Computed properties of Ba2Ca2IBr7 (Cm)

This crystal was modelled from SrCaI4 (P2/m) by replacing 87.5% of the I by Br in an ordered pattern, then replacing Sr by Ba.

Method
Our DFT code relaxed the cell in r2SCAN+D3(BJ), with our DFT code's soft PAW datasets, plane waves to 500 eV, Gaussian smearing of 0.02 eV. A copy was also relaxed with the hybrid HSE06+D3(BJ) (our DFT code) and rVV10 (our DFT code).

Computing times, on virtual CPUs of a shared Intel Xeon server
Method | k-points | One run
r2SCAN+D3(BJ) (our DFT code) | 4×4×4 | 3.1 min on 2 CPUs
rVV10 (our DFT code) | 4×4×4 | 3 min on 1 CPU
r2SCAN+rVV10 (VASP) | 4×4×4 | not given
DD-r2SCANH (our DFT code) | 2×2×2 | 3.9 min on 1 CPU
HSE06+D3(BJ) (our DFT code) | 2×2×2 | 1.8 min on 1 CPU
One run is the wall time to compute the 12-atom cell from scratch, at fixed geometry with those k-points, plus any analysis of its bands, orbitals and charges, which differs between methods. One run of DD-r2SCANH (our DFT code) leaves out the run for its permittivity. Semilocal runs correct the energies, forces and stresses of HSE06+D3(BJ) (our DFT code) for a coarse k-mesh, and a single run's time leaves them out.

Spin-orbit coupling is left out of the properties listed below, though the crystal holds I. The formation energy's elemental references include the Br2 molecule and the I2 molecule. HSE06+D3(BJ) (our DFT code): In tests on layered crystals, this functional made a layer's own lattice about 1% too small, and put the layers about 3% too close. The HSE06+D3(BJ) k-mesh is coarse, which can put its gap about 0.05 eV off.

Structure
The crystal is monoclinic (Cm). Its primitive cell in fractional coordinates:
a, b, c = 7.852, 7.852, 9.222 Å; α, β, γ = 106.59°, 106.68°, 109.12°
Ca 0.0018 0.0076 0.5021
Ca 0.4945 0.5003 0.5021
Ba 0.002 0.9986 0.0007
Ba 0.4907 0.5046 0.9953
Br 0.705 0.9393 0.6443
Br 0.1999 0.4432 0.6431
Br 0.296 0.0628 0.3588
Br 0.7235 0.9745 0.1968
Br 0.2223 0.4732 0.1968
Br 0.7732 0.5253 0.804
Br 0.2787 0.0308 0.804
I 0.8125 0.5398 0.3522

Properties
Method | Band gap (eV) | Formation energy (eV/atom) | Volume per atom (Å³) | Bulk modulus (GPa)
r2SCAN+D3(BJ) | 4.30 | −2.491 | 38.93 | n/a
HSE06+D3(BJ) | 4.75 | −2.464 | 36.72 | 16
rVV10 | 3.37 | −2.316 | 38.19 | 14

In r2SCAN+D3(BJ) the gap is direct; the valence edge is mainly I p and Br p. The hybrid DD-r2SCANH in our DFT code disagrees on the band gap, giving 6.42 eV.

Stability
At 0 K, r2SCAN+D3(BJ) finds no imaginary vibration at the zone centre, though the machine-learned potential PET-OMat-S+D3(BJ) finds a vibration that is very soft or unstable.